Relaxed structures: LiCuSn2

Films of LiCuSn2 with (11-20) faces were cut to different thicknesses. Each has the bulk's composition, and bare surfaces. Indices refer to the conventional cell of the ordered crystal (P-3m1). The in-plane lattice was held at the bulk's, and all atoms relaxed.

LiCuSn2 (P-3m1), relaxed in PBE (VASP):
{"group": "P-3m1", "cell": {"a": 4.236, "c": 5.506}, "sites": [["Cu", "1b", 0, 0, 0.5], ["Li", "1a", 0, 0, 0], ["Sn", "2d", "1/3", "2/3", 0.3003]]}

The (11-20) surface of LiCuSn2 (P-3m1), 4.2 Å film, relaxed in PBE (VASP):
8
Lattice="5.5059 0 0 0 7.3375 0 0 0 15.1198" pbc="T T F"
Sn 3.469 1.281 6.252
Sn 2.036 6.056 6.252
Cu 2.753 3.669 6.643
Li 0 3.669 6.702
Li 0 0 8.418
Cu 2.753 0 8.477
Sn 2.036 2.387 8.868
Sn 3.469 4.95 8.868

The (11-20) surface of LiCuSn2 (P-3m1), 6.4 Å film, relaxed in PBE (VASP):
12
Lattice="5.5059 0 0 0 7.3375 0 0 0 17.2397" pbc="T T F"
Sn 3.567 1.192 6.355
Sn 1.938 6.146 6.355
Li 0 3.669 6.485
Cu 2.753 3.669 6.553
Li 0 0 8.62
Cu 2.753 0 8.62
Sn 1.646 2.422 8.62
Sn 3.86 4.915 8.62
Cu 2.753 3.669 10.687
Li 0 3.669 10.755
Sn 3.567 1.192 10.885
Sn 1.938 6.146 10.885

The (11-20) surface of LiCuSn2 (P-3m1), 8.5 Å film, relaxed in PBE (VASP):
16
Lattice="5.5059 0 0 0 7.3375 0 0 0 19.3595" pbc="T T F"
Li 0 3.669 6.344
Sn 3.569 1.237 6.432
Sn 1.937 6.101 6.432
Cu 2.753 3.669 6.596
Li 0 0 8.361
Cu 2.753 0 8.658
Sn 1.555 2.474 8.682
Sn 3.951 4.864 8.682
Sn 3.951 1.195 10.678
Cu 2.753 3.669 10.702
Sn 1.555 6.143 10.678
Li 0 3.669 10.998
Cu 2.753 0 12.763
Sn 1.937 2.432 12.928
Sn 3.569 4.906 12.928
Li 0 0 13.016
